Relaxed structures: Pb4SnSe5

Films of Pb4SnSe5 with (110) faces were cut to different thicknesses. Each has the bulk's composition, and bare surfaces. Indices refer to the conventional cell of the ordered crystal (I4/mmm). On the cubic axes of the simpler crystal in which Sn and Pb aren't told apart, (110) is of the type {100}. The in-plane lattice was held at the bulk's, and all atoms relaxed.

The (110) surface of Pb4SnSe5 (I4/mmm), 6.1 Å film, relaxed in PBEsol (VASP):
20
Lattice="6.0696 0 0 -3.0348 15.1976 0 0 0 16.0348" pbc="T T F"
Se 0 0 6.626
Pb 0 3.041 6.648
Se 3.035 2.997 6.571
Se 0 6.083 6.56
Se 3.035 9.115 6.56
Se 0 12.201 6.571
Pb 3.035 12.157 6.648
Sn 3.035 0 6.692
Pb 3.035 6.061 6.655
Pb 0 9.137 6.655
Sn 0 0 9.343
Se 3.035 0 9.409
Pb 3.035 3.041 9.387
Pb 0 6.061 9.379
Pb 3.035 9.137 9.379
Pb 0 12.157 9.387
Se 0 2.997 9.463
Se 3.035 6.083 9.474
Se 0 9.115 9.474
Se 3.035 12.201 9.463
